Relaxed structures: InGa2AlO6

In InGa2AlO6, every O atom was replaced by S or Se. Each began in the structure of InGa2AlO6, and the atoms and the lattice relaxed within its symmetry.

InGa2AlS6 (R3), relaxed in PBEsol (VASP):
{"group": "R3", "cell": {"a": 6.216, "c": 16.729}, "sites": [["Al", "3a", 0, 0, 0.1486], ["Ga", "3a", 0, 0, 0.3551], ["Ga", "3a", 0, 0, 0.6488], ["In", "3a", 0, 0, 0.8572], ["S", "9b", 0.0106, 0.317, 0.7469], ["S", "9b", 0.0221, 0.7213, 0.2499]]}

InGa2AlSe6 (R3), relaxed in PBEsol (VASP):
{"group": "R3", "cell": {"a": 6.572, "c": 17.689}, "sites": [["Al", "3a", 0, 0, 0.1485], ["Ga", "3a", 0, 0, 0.355], ["Ga", "3a", 0, 0, 0.6483], ["In", "3a", 0, 0, 0.8561], ["Se", "9b", 0.0099, 0.3147, 0.7472], ["Se", "9b", 0.0194, 0.7198, 0.2501]]}
